Relaxed structures: YScNi2Zn

Films of YScNi2Zn were cut with (010) or (100) faces. Each has the bulk's composition, and bare surfaces. Indices refer to the conventional cell of the ordered crystal (Imm2). The in-plane lattice was held at the bulk's, and all atoms relaxed.

YScNi2Zn (Imm2), relaxed in PBEsol:
{"group": "Imm2", "cell": {"a": 4.123, "b": 5.185, "c": 7.744}, "sites": [["Ni", "4d", 0, 0.2688, 0.2976], ["Sc", "2a", 0, 0, 0.5929], ["Y", "2a", 0, 0, 0.9993], ["Zn", "2b", 0, 0.5, 0.7967]]}

The (010) surface of YScNi2Zn (Imm2), 10.4 Å film, relaxed in r2SCAN:
20
Lattice="4.1564 0 0 0 7.8032 0 0 0 23.1743" pbc="T T F"
Ni 0 5.868 6.78
Y 2.078 3.897 7.496
Sc 2.078 7.214 7.649
Zn 0 1.498 7.792
Ni 0 5.37 8.93
Ni 2.078 1.613 9.095
Sc 0 3.129 10.229
Zn 2.078 5.373 10.267
Y 0 7.709 10.313
Ni 2.078 1.492 11.493
Ni 0 5.394 11.681
Zn 0 1.472 12.907
Y 2.078 3.807 12.861
Sc 2.078 7.031 12.945
Ni 0 5.514 14.079
Ni 2.078 1.468 14.244
Zn 2.078 5.4 15.382
Sc 0 3.313 15.525
Y 0 7.799 15.679
Ni 2.078 1.967 16.394

The (010) surface of YScNi2Zn (Imm2), 10.4 Å film, relaxed in PBEsol:
20
Lattice="4.1232 0 0 0 7.7438 0 0 0 23.1743" pbc="T T F"
Ni 0 5.828 6.803
Y 2.062 3.877 7.537
Sc 2.062 7.142 7.693
Zn 0 1.49 7.798
Ni 0 5.324 8.96
Ni 2.062 1.604 9.109
Sc 0 3.096 10.246
Zn 2.062 5.334 10.282
Y 0 7.656 10.317
Ni 2.062 1.485 11.498
Ni 0 5.357 11.677
Zn 0 1.462 12.892
Y 2.062 3.784 12.857
Sc 2.062 6.968 12.929
Ni 0 5.476 14.066
Ni 2.062 1.452 14.215
Zn 2.062 5.362 15.376
Sc 0 3.27 15.481
Y 0 0.005 15.638
Ni 2.062 1.956 16.371

The (100) surface of YScNi2Zn (Imm2), 10.3 Å film, relaxed in r2SCAN:
25
Lattice="5.2332 0 0 0 7.8032 0 0 0 21.2467" pbc="T T F"
Y 2.617 3.782 6.33
Zn 0 5.547 6.488
Sc 2.617 7.156 6.597
Ni 1.156 1.547 6.672
Ni 4.077 1.547 6.672
Sc 0 3.22 8.494
Ni 1.448 5.454 8.48
Ni 3.785 5.454 8.48
Zn 2.617 1.62 8.587
Y 0 7.782 8.603
Ni 1.181 1.615 10.623
Ni 4.052 1.615 10.623
Y 2.617 3.926 10.623
Zn 0 5.468 10.623
Sc 2.617 7.117 10.623
Y 0 7.782 12.643
Zn 2.617 1.62 12.66
Sc 0 3.22 12.752
Ni 1.448 5.454 12.767
Ni 3.785 5.454 12.767
Ni 1.156 1.547 14.575
Ni 4.077 1.547 14.575
Sc 2.617 7.156 14.65
Zn 0 5.547 14.759
Y 2.617 3.782 14.917

The (100) surface of YScNi2Zn (Imm2), 10.3 Å film, relaxed in PBEsol:
25
Lattice="5.1849 0 0 0 7.7438 0 0 0 21.2467" pbc="T T F"
Y 2.592 3.771 6.382
Zn 0 5.516 6.502
Sc 2.592 7.102 6.631
Ni 1.153 1.538 6.691
Ni 4.031 1.538 6.691
Sc 0 3.18 8.515
Ni 1.424 5.408 8.502
Ni 3.761 5.408 8.502
Zn 2.592 1.607 8.606
Y 0 7.726 8.616
Ni 1.176 1.597 10.623
Ni 4.009 1.597 10.623
Y 2.592 3.892 10.623
Zn 0 5.425 10.623
Sc 2.592 7.05 10.623
Zn 2.592 1.607 12.641
Y 0 7.726 12.63
Sc 0 3.18 12.732
Ni 1.424 5.408 12.745
Ni 3.761 5.408 12.745
Ni 1.153 1.538 14.556
Ni 4.031 1.538 14.556
Sc 2.592 7.102 14.616
Zn 0 5.516 14.745
Y 2.592 3.771 14.865
